Relaxed structures: NaLi2AgI4

A uniaxial stress strained NaLi2AgI4 along [110]. Positive strain is tensile. Indices refer to the conventional cell of the ordered crystal (I-42m). On the tetragonal axes of the simpler crystal in which Na and Ag aren't told apart, [110] is of the type <100>. The atoms and the rest of the lattice relaxed, so that the only stress is the imposed one.

NaLi2AgI4 (I-42m), relaxed in r2SCAN+D4 (our DFT code):
{"group": "I-42m", "cell": {"a": 6.58, "c": 13.142}, "sites": [["Ag", "2b", 0, 0, 0.5], ["I", "8i", 0.2386, 0.2386, 0.6356], ["Li", "4d", 0, 0.5, 0.25], ["Na", "2a", 0, 0, 0]]}

NaLi2AgI4 (I-42m), relaxed in optB88-vdW (CP2K):
{"group": "I-42m", "cell": {"a": 6.598, "c": 13.422}, "sites": [["Ag", "2b", 0, 0, 0.5], ["I", "8i", 0.241, 0.241, 0.6365], ["Li", "4d", 0, 0.5, 0.25], ["Na", "2a", 0, 0, 0]]}

NaLi2AgI4 (I-42m), -1.5% uniaxial strain along [110], relaxed in r2SCAN (our DFT code):
{"group": "Fmm2", "cell": {"a": 9.229, "b": 9.372, "c": 13.352}, "sites": [["Ag", "4a", 0, 0, 0.5], ["I", "8c", 0, 0.2373, 0.3656], ["I", "8d", 0.2389, 0, 0.636], ["Li", "8b", 0.25, 0.25, 0.2493], ["Na", "4a", 0, 0, 0.9982]]}

NaLi2AgI4 (I-42m), -1.5% uniaxial strain along [110], relaxed in PBEsol (our DFT code):
{"group": "Fmm2", "cell": {"a": 9.173, "b": 9.328, "c": 13.022}, "sites": [["Ag", "4a", 0, 0, 0.5003], ["I", "8c", 0, 0.2337, 0.3652], ["I", "8d", 0.236, 0, 0.6367], ["Li", "8b", 0.25, 0.25, 0.2491], ["Na", "4a", 0, 0, 0.9975]]}

NaLi2AgI4 (I-42m), -1.5% uniaxial strain along [110], relaxed in r2SCAN+D4 (our DFT code):
{"group": "Fmm2", "cell": {"a": 9.166, "b": 9.308, "c": 13.29}, "sites": [["Ag", "4a", 0, 0, 0.5], ["I", "8c", 0, 0.2379, 0.3654], ["I", "8d", 0.2396, 0, 0.6364], ["Li", "8b", 0.25, 0.25, 0.2492], ["Na", "4a", 0, 0, 0.9982]]}

NaLi2AgI4 (I-42m), -1.5% uniaxial strain along [110], relaxed in optB88-vdW (CP2K):
{"group": "Fmm2", "cell": {"a": 9.193, "b": 9.366, "c": 13.525}, "sites": [["Ag", "4a", 0, 0, 0.5012], ["I", "8c", 0, 0.2392, 0.3646], ["I", "8d", 0.2432, 0, 0.6376], ["Li", "8b", 0.25, 0.25, 0.2492], ["Na", "4a", 0, 0, 0.996]]}

NaLi2AgI4 (I-42m), -3% uniaxial strain along [110], relaxed in r2SCAN (our DFT code):
{"group": "Fmm2", "cell": {"a": 9.089, "b": 9.381, "c": 13.486}, "sites": [["Ag", "4a", 0, 0, 0.4999], ["I", "8c", 0, 0.2366, 0.3666], ["I", "8d", 0.24, 0, 0.6368], ["Li", "8b", 0.25, 0.25, 0.2485], ["Na", "4a", 0, 0, 0.9963]]}

NaLi2AgI4 (I-42m), -3% uniaxial strain along [110], relaxed in PBEsol (our DFT code):
{"group": "Fmm2", "cell": {"a": 9.033, "b": 9.343, "c": 13.154}, "sites": [["Ag", "4a", 0, 0, 0.5006], ["I", "8c", 0, 0.2327, 0.3664], ["I", "8d", 0.2374, 0, 0.6375], ["Li", "8b", 0.25, 0.25, 0.2483], ["Na", "4a", 0, 0, 0.9951]]}

NaLi2AgI4 (I-42m), -3% uniaxial strain along [110], relaxed in r2SCAN+D4 (our DFT code):
{"group": "Fmm2", "cell": {"a": 9.027, "b": 9.313, "c": 13.429}, "sites": [["Ag", "4a", 0, 0, 0.5], ["I", "8c", 0, 0.2372, 0.3663], ["I", "8d", 0.2407, 0, 0.6371], ["Li", "8b", 0.25, 0.25, 0.2485], ["Na", "4a", 0, 0, 0.9963]]}

NaLi2AgI4 (I-42m), -4.5% uniaxial strain along [110], relaxed in r2SCAN (our DFT code):
{"group": "Fmm2", "cell": {"a": 8.948, "b": 9.388, "c": 13.614}, "sites": [["Ag", "4a", 0, 0, 0.4999], ["I", "8c", 0, 0.2359, 0.3675], ["I", "8d", 0.2412, 0, 0.6375], ["Li", "8b", 0.25, 0.25, 0.2478], ["Na", "4a", 0, 0, 0.9945]]}

NaLi2AgI4 (I-42m), -4.5% uniaxial strain along [110], relaxed in PBEsol (our DFT code):
{"group": "Fmm2", "cell": {"a": 8.894, "b": 9.361, "c": 13.275}, "sites": [["Ag", "4a", 0, 0, 0.5009], ["I", "8c", 0, 0.2317, 0.3674], ["I", "8d", 0.2391, 0, 0.6382], ["Li", "8b", 0.25, 0.25, 0.2475], ["Na", "4a", 0, 0, 0.9928]]}

NaLi2AgI4 (I-42m), -4.5% uniaxial strain along [110], relaxed in r2SCAN+D4 (our DFT code):
{"group": "Fmm2", "cell": {"a": 8.887, "b": 9.32, "c": 13.56}, "sites": [["Ag", "4a", 0, 0, 0.5], ["I", "8c", 0, 0.2365, 0.3672], ["I", "8d", 0.2419, 0, 0.6378], ["Li", "8b", 0.25, 0.25, 0.2478], ["Na", "4a", 0, 0, 0.9945]]}

NaLi2AgI4 (I-42m), -4.5% uniaxial strain along [110], relaxed in optB88-vdW (CP2K):
{"group": "Fmm2", "cell": {"a": 8.913, "b": 9.4, "c": 13.77}, "sites": [["Ag", "4a", 0, 0, 0.5023], ["I", "8c", 0, 0.2368, 0.3666], ["I", "8d", 0.2463, 0, 0.6391], ["Li", "8b", 0.25, 0.25, 0.2478], ["Na", "4a", 0, 0, 0.9906]]}

NaLi2AgI4 (I-42m), -4.5% uniaxial strain along [110], other dimensions held, relaxed in r2SCAN (our DFT code):
{"group": "Fmm2", "cell": {"a": 8.948, "b": 9.37, "c": 13.206}, "sites": [["Ag", "4a", 0, 0, 0.5], ["I", "8c", 0, 0.2369, 0.3667], ["I", "8d", 0.2421, 0, 0.6385], ["Li", "8b", 0.25, 0.25, 0.2476], ["Na", "4a", 0, 0, 0.9943]]}

NaLi2AgI4 (I-42m), -4.5% uniaxial strain along [110], other dimensions held, relaxed in PBEsol (our DFT code):
{"group": "Fmm2", "cell": {"a": 8.894, "b": 9.313, "c": 12.884}, "sites": [["Ag", "4a", 0, 0, 0.5011], ["I", "8c", 0, 0.233, 0.3663], ["I", "8d", 0.24, 0, 0.6393], ["Li", "8b", 0.25, 0.25, 0.2474], ["Na", "4a", 0, 0, 0.9927]]}

NaLi2AgI4 (I-42m), -4.5% uniaxial strain along [110], other dimensions held, relaxed in r2SCAN+D4 (our DFT code):
{"group": "Fmm2", "cell": {"a": 8.887, "b": 9.306, "c": 13.141}, "sites": [["Ag", "4a", 0, 0, 0.5], ["I", "8c", 0, 0.2374, 0.3665], ["I", "8d", 0.2427, 0, 0.6389], ["Li", "8b", 0.25, 0.25, 0.2475], ["Na", "4a", 0, 0, 0.9942]]}
